Computed properties of La2CuIn (P4/mmm)

This crystal was built from La2CuAl (P4/mmm; itself made from MnZn by substitution) by replacing Al by In.

Method
The geometry is from PBE (VASP, 500 eV cutoff) under symmetry constraints. Values from the machine-learned potential MACE-MPA-0 follow a separate relaxation.

Computing times, on virtual CPUs of a shared server
Method | k-points | One run
PBE (VASP) | 10×10×5 | 5.3 min on 1 CPU
MACE-MPA-0 | n/a | under 1 s on 1 CPU
One run is the wall time to compute the 4-atom cell from scratch, at fixed geometry with those k-points, plus any analysis of its bands, orbitals and charges, which differs between methods.

A machine-learned potential finds that this structure, once disturbed, distorts and gains at least 8 meV per atom. The density of states is a broadened average over interpolated bands, and can be 20% or more from the value at the Fermi level itself. The Fermi velocity is from interpolated bands, which at times puts it 10 to 20% too low.

Structure
data_La2CuIn
_symmetry_space_group_name_H-M 'P4/mmm'
_symmetry_Int_Tables_number 123
_cell_length_a 3.744
_cell_length_b 3.744
_cell_length_c 7.906
_cell_angle_alpha 90
_cell_angle_beta 90
_cell_angle_gamma 90
loop_
_atom_site_label
_atom_site_fract_x
_atom_site_fract_y
_atom_site_fract_z
In1 0.5 0.5 0.5
Cu1 0.5 0.5 0
La1 0 0 0.2244

Properties
Property | Method and value
Formation energy (eV/atom) | PBE gives −0.319, MACE-MPA-0 gives −0.329
Volume per atom (Å³) | PBE gives 27.71, MACE-MPA-0 gives 27.52
Bulk modulus (GPa) | MACE-MPA-0 gives 45
Density of states at E_F (states/eV per atom) | PBE gives 1.16
Mean Fermi velocity (10⁵ m/s) | PBE gives 2.6

It has no band gap in PBE.

Stability
At 0 K, MACE-MPA-0 finds it unstable, with imaginary vibration in a supercell of 16 atoms (down to 29i cm⁻¹).